Crystal record: CoIrNi2Si4 (P21/m)

This crystal was built from CoPtNi2Si4 (P21/m; itself made from NiSi by substitution) by replacing Pt by Ir.

We optimised the atoms and lattice with plane-wave PBE in VASP, keeping the symmetry. For comparison we relaxed it with the machine-learned potential PET-OMat-S.

Computing times, on virtual CPUs of a shared server
Method | k-points | One run
PBE (VASP) | 6×9×3 | 3.6 min on 8 CPUs
r2SCAN (VASP) | 6×9×3 | 6.1 min on 12 CPUs
PET-OMat-S | n/a | under 1 s on 1 CPU
One run is the wall time to compute the 16-atom cell from scratch, at fixed geometry with those k-points, plus any analysis of its bands, orbitals and charges, which differs between methods.

The density of states is a broadened average over interpolated bands, and can be 20% or more from the value at the Fermi level itself. The properties listed below are for a state with no moment on Co or Ni.

{"space_group": "P21/m (No. 11)", "abc_angstrom": [5.234, 3.309, 11.811], "angles": [90, 90.12, 90], "sites": [["Si", "2e", 0.1929, 0.75, 0.3019], ["Si", "2e", 0.8222, 0.25, 0.2224], ["Si", "2e", 0.3296, 0.25, 0.5367], ["Si", "2e", 0.309, 0.25, 0.035], ["Co", "2e", 0.4978, 0.25, 0.3532], ["Ni", "2e", 0.0062, 0.75, 0.5924], ["Ni", "2e", 0.0074, 0.75, 0.1036], ["Ir", "2e", 0.506, 0.75, 0.1564]]}

Property | PBE | PET-OMat-S
Formation energy (eV/atom) | −0.561 | −0.543
Volume per atom (Å³) | 12.78 | 12.77
Bulk modulus (GPa) | n/a | 176
Density of states within 0.4 eV of E_F (states/eV per atom) | 0.35 | n/a

It has no band gap in PBE, and the states at the Fermi level are mainly Ni d and Co d. The tight-binding model GFN1-xTB disagrees on the volume per atom, giving 13.82 Å³.

At 0 K, PET-OMat-S finds it unstable, with imaginary vibration in a supercell of 64 atoms (down to 62i cm⁻¹).